Crystal record: YAg5 (F-43m)

YAg5 was built from CaAu5 (F-43m) by replacing Au by Ag, then replacing Ca by Ba, then replacing Ba by Y.

Method
PBEsol: plane-wave DFT (our DFT code), gave the structure
HSE06: hybrid DFT (our DFT code), relaxed for itself
MACE-MPA-0: machine-learned potential, relaxed for itself
r2SCAN: meta-GGA DFT (VASP), relaxed for itself

Computing times, on virtual CPUs of a shared AMD EPYC server
Method | k-points | One run
PBEsol (our DFT code) | 9×9×9 | 30 s on 1 CPU
r2SCAN (VASP) | 9×9×9 | not given
r2SCAN-L (VASP) | 9×9×9 | not given
HISS (our DFT code) | 7×7×7 | 54 s on 6 CPUs
HSE06 (our DFT code) | 7×7×7 | 48 s on 6 CPUs
MACE-MPA-0 | n/a | under 1 s on 1 CPU
One run is the wall time to compute the 6-atom cell from scratch, at fixed geometry with those k-points, plus any analysis of its bands, orbitals and charges, which differs between methods.

PBEsol: This metal's shear constants change too much with the k-mesh or smearing to give. HSE06 tends to make a metal's bands too wide and its moments too large, so a GGA is often nearer to measurement. The density of states is a broadened average over interpolated bands, and can be 20% or more from the value at the Fermi level itself.

Structure
The crystal is cubic, F-43m (No. 216), with a = 7.670 Å. Its sites are Y 4a (0, 0, 0); Ag 4c (1/4, 1/4, 1/4), 16e (0.125, 0.125, 0.625).

Properties
Formation energy (eV/atom): PBEsol gives −0.185, HSE06 gives −0.166, MACE-MPA-0 gives −0.177, r2SCAN gives −0.165
Volume per atom (Å³): PBEsol gives 18.80, HSE06 gives 19.90, MACE-MPA-0 gives 20.04, r2SCAN gives 19.46
Bulk modulus (GPa): PBEsol gives 103, HSE06 gives 82, MACE-MPA-0 gives 81, r2SCAN gives 94
Density of states at E_F (states/eV per atom): PBEsol gives 0.55, HSE06 gives 0.49, r2SCAN gives 0.56
Highest phonon at Γ (cm⁻¹): PBEsol gives 267, HSE06 gives 241, MACE-MPA-0 gives 226, r2SCAN gives 253

It has no band gap in PBEsol. It has none in HISS or HSE06 either.

Stability
At 0 K, PBEsol finds no imaginary vibration at the zone centre.